Relaxed structures: Ca2SiO4

In Ca2SiO4, every Si atom was replaced by C or Sn. Each began in the structure of Ca2SiO4, and the atoms and the lattice relaxed within its symmetry.

Ca2SiO4 (Pnma), relaxed in r2SCAN:
{"group": "Pnma", "cell": {"a": 11.207, "b": 6.747, "c": 5.076}, "sites": [["Ca", "4a", 0, 0, 0], ["Ca", "4c", 0.2193, 0.75, 0.5095], ["O", "4c", 0.0391, 0.75, 0.2972], ["O", "4c", 0.0928, 0.25, 0.2525], ["O", "8d", 0.1623, 0.0555, 0.703], ["Si", "4c", 0.0964, 0.25, 0.5727]]}

Ca2SiO4 (Pnma), relaxed in r2SCAN+D3(BJ):
{"group": "Pnma", "cell": {"a": 11.141, "b": 6.723, "c": 5.062}, "sites": [["Ca", "4a", 0, 0, 0], ["Ca", "4c", 0.2193, 0.75, 0.5106], ["O", "4c", 0.0394, 0.75, 0.297], ["O", "4c", 0.0927, 0.25, 0.2521], ["O", "8d", 0.1629, 0.055, 0.7032], ["Si", "4c", 0.0967, 0.25, 0.5727]]}

Ca2CO4 (Pnma), relaxed in r2SCAN:
{"group": "Pnma", "cell": {"a": 10.703, "b": 6.76, "c": 4.704}, "sites": [["C", "4c", 0.0999, 0.25, 0.5736], ["Ca", "4a", 0, 0, 0], ["Ca", "4c", 0.2161, 0.75, 0.5176], ["O", "4c", 0.0237, 0.75, 0.3139], ["O", "4c", 0.094, 0.25, 0.2798], ["O", "8d", 0.163, 0.0811, 0.6787]]}

Ca2CO4 (Pnma), relaxed in PBEsol:
{"group": "Pnma", "cell": {"a": 10.684, "b": 6.721, "c": 4.688}, "sites": [["C", "4c", 0.0998, 0.25, 0.5738], ["Ca", "4a", 0, 0, 0], ["Ca", "4c", 0.2164, 0.75, 0.516], ["O", "4c", 0.0242, 0.75, 0.3142], ["O", "4c", 0.0945, 0.25, 0.2788], ["O", "8d", 0.1629, 0.0802, 0.6803]]}

Ca2CO4 (Pnma), relaxed in r2SCAN+D3(BJ):
{"group": "Pnma", "cell": {"a": 10.637, "b": 6.741, "c": 4.693}, "sites": [["C", "4c", 0.1002, 0.25, 0.5735], ["Ca", "4a", 0, 0, 0], ["Ca", "4c", 0.2159, 0.75, 0.5193], ["O", "4c", 0.0239, 0.75, 0.3133], ["O", "4c", 0.0936, 0.25, 0.2793], ["O", "8d", 0.1638, 0.0808, 0.6781]]}

Ca2SnO4 (Pnma), relaxed in r2SCAN:
{"group": "Pnma", "cell": {"a": 11.532, "b": 6.803, "c": 5.546}, "sites": [["Ca", "4a", 0, 0, 0], ["Ca", "4c", 0.2218, 0.75, 0.5065], ["O", "4c", 0.0542, 0.75, 0.2775], ["O", "4c", 0.0931, 0.25, 0.2086], ["O", "8d", 0.166, 0.0258, 0.7335], ["Sn", "4c", 0.0987, 0.25, 0.5577]]}

Ca2SnO4 (Pnma), relaxed in r2SCAN+D3(BJ):
{"group": "Pnma", "cell": {"a": 11.458, "b": 6.774, "c": 5.534}, "sites": [["Ca", "4a", 0, 0, 0], ["Ca", "4c", 0.2217, 0.75, 0.5071], ["O", "4c", 0.0543, 0.75, 0.2775], ["O", "4c", 0.093, 0.25, 0.2087], ["O", "8d", 0.1667, 0.0252, 0.7349], ["Sn", "4c", 0.0995, 0.25, 0.5578]]}

Ca2CO4 (Pnma), held on the lattice of Ca2SiO4, relaxed in r2SCAN:
{"group": "Pnma", "cell": {"a": 11.207, "b": 6.747, "c": 5.076}, "sites": [["C", "4c", 0.0975, 0.25, 0.5845], ["Ca", "4a", 0, 0, 0], ["Ca", "4c", 0.2138, 0.75, 0.5], ["O", "4c", 0.0224, 0.75, 0.3075], ["O", "4c", 0.0946, 0.25, 0.3088], ["O", "8d", 0.1571, 0.0803, 0.6901]]}

Ca2CO4 (Pnma), held on the lattice of Ca2SiO4, relaxed in r2SCAN+D3(BJ):
{"group": "Pnma", "cell": {"a": 11.143, "b": 6.722, "c": 5.062}, "sites": [["C", "4c", 0.0978, 0.25, 0.5836], ["Ca", "4a", 0, 0, 0], ["Ca", "4c", 0.214, 0.75, 0.5017], ["O", "4c", 0.0225, 0.75, 0.3085], ["O", "4c", 0.0948, 0.25, 0.307], ["O", "8d", 0.1578, 0.0797, 0.6891]]}
